Relaxed structures: La2CoIn

In La2CoIn, a fraction x of the La atoms was replaced by Y. Every composition used one cell of 8 atoms with 4 of these sites, and the atoms and the lattice relaxed.

La2CoIn (Cmcm), relaxed in PBEsol (VASP):
{"group": "Cmcm", "cell": {"a": 3.807, "b": 15.349, "c": 7.07}, "sites": [["Co", "4c", 0, 0.3213, 0.75], ["In", "4c", 0, 0.4956, 0.75], ["La", "8f", 0, 0.1475, 0.5029]]}

La3YCo2In2 (Cm), relaxed in PBEsol (VASP):
{"group": "Cm", "cell": {"a": 15.084, "b": 3.758, "c": 7.082, "beta": 92.24}, "sites": [["Co", "2a", 0.181, 0.5, 0.2585], ["Co", "2a", 0.3175, 0, 0.7515], ["In", "2a", 0.0022, 0.5, 0.2675], ["In", "2a", 0.4941, 0, 0.7277], ["La", "2a", 0.1431, 0, 0.0116], ["La", "2a", 0.1531, 0, 0.5182], ["La", "2a", 0.3532, 0.5, 0.9839], ["Y", "2a", 0.3557, 0.5, 0.4811]]}

LaYCoIn (Cmc21), relaxed in PBEsol (VASP):
{"group": "Cmc2_1", "cell": {"a": 3.724, "b": 14.865, "c": 6.999}, "sites": [["Co", "4a", 0, 0.3126, 0.7611], ["In", "4a", 0, 0.4955, 0.7459], ["La", "4a", 0, 0.1551, 0.4994], ["Y", "4a", 0, 0.1378, 0.9936]]}

LaY3Co2In2 (Cm), relaxed in PBEsol (VASP):
{"group": "Cm", "cell": {"a": 14.678, "b": 3.677, "c": 6.976, "beta": 90.8}, "sites": [["Co", "2a", 0.1886, 0.5, 0.7446], ["Co", "2a", 0.3086, 0, 0.2446], ["In", "2a", 0.0035, 0.5, 0.7663], ["In", "2a", 0.492, 0, 0.2382], ["La", "2a", 0.1522, 0, 0.5056], ["Y", "2a", 0.1436, 0, 0.0134], ["Y", "2a", 0.3496, 0.5, 0.9897], ["Y", "2a", 0.3619, 0.5, 0.4977]]}

Y2CoIn (Cmcm), relaxed in PBEsol (VASP):
{"group": "Cmcm", "cell": {"a": 3.615, "b": 14.559, "c": 6.947}, "sites": [["Co", "4c", 0, 0.305, 0.75], ["In", "4c", 0, 0.4924, 0.75], ["Y", "8f", 0, 0.1447, 0.5054]]}
